Relaxed structures from a DFT study of interstitial Si in SrTiO3 (Pm-3m)

They can include metastable forms and reference structures, such as a clean host or a free molecule. Learned potentials proposed many of the starting structures, and made any amorphous part.

A periodic cell (O36SiSr12Ti12, charge +3, net moment 1 μB), relaxed in DD-RSH-CAM:
61
Lattice="3.9067 7.8133 3.9067 3.9067 3.9067 -7.8133 -3.9067 7.8133 -3.9067" pbc="T T T"
O 1.314 11.904 -9.767
Ti 1.928 9.704 -9.745
O 1.804 9.786 -7.793
O -1.817 9.886 -7.812
O 2.27 13.692 -7.769
Sr 0.006 11.732 -7.606
O 2.647 5.745 -7.488
Si 3.912 5.085 -6.464
Ti -2.018 9.777 -6.015
O 3.929 17.33 -5.957
O 2.65 4.05 -5.892
O -1.852 7.818 -5.891
O 1.679 7.816 -5.851
O 3.904 9.642 -5.904
Ti 5.754 9.736 -5.945
O 5.823 11.694 -5.893
Ti 1.863 9.83 -5.845
O 2.032 11.643 -5.839
Ti 2.018 13.692 -5.831
O 1.861 15.755 -5.831
Ti 1.757 6.036 -5.681
O -0.081 9.889 -5.637
O 4.114 13.749 -5.583
O 3.885 6.196 -5.31
Sr 3.935 11.691 -3.999
O 1.656 5.839 -3.854
Sr -0.137 7.843 -3.886
O 2.07 9.759 -3.891
O 5.854 9.812 -3.93
Sr 0.017 11.805 -3.936
O 1.934 13.663 -3.907
Sr 3.852 15.665 -3.927
Sr 3.944 7.957 -3.774
O -2.641 9.647 -3.579
O -0.021 9.648 -2.136
O 3.941 13.447 -2.123
O 0.027 13.633 -2.106
O 3.794 5.817 -2.01
Ti 5.993 9.741 -2.026
Ti 2.063 9.774 -2.03
O -1.796 11.741 -1.961
O 1.86 11.698 -1.955
Ti 1.962 13.573 -2.047
O -1.771 3.926 -1.915
O 1.78 3.908 -1.871
Ti 1.951 5.89 -1.94
O -0.145 6.151 -1.861
O 2.063 7.866 -1.92
O 3.949 9.975 -1.898
Ti -1.74 9.929 -1.776
Sr 0.027 15.255 -0.573
Sr 3.924 7.773 -0.108
Sr -0.028 4.003 -0.038
O 1.899 5.875 -0.012
Sr 0.034 7.789 0.033
O 1.831 9.803 0.013
Sr 0.107 11.747 0.004
Sr 3.855 11.724 0.032
O 1.982 13.677 -0.038
O 3.932 9.623 1.737
Ti 1.982 9.736 1.818
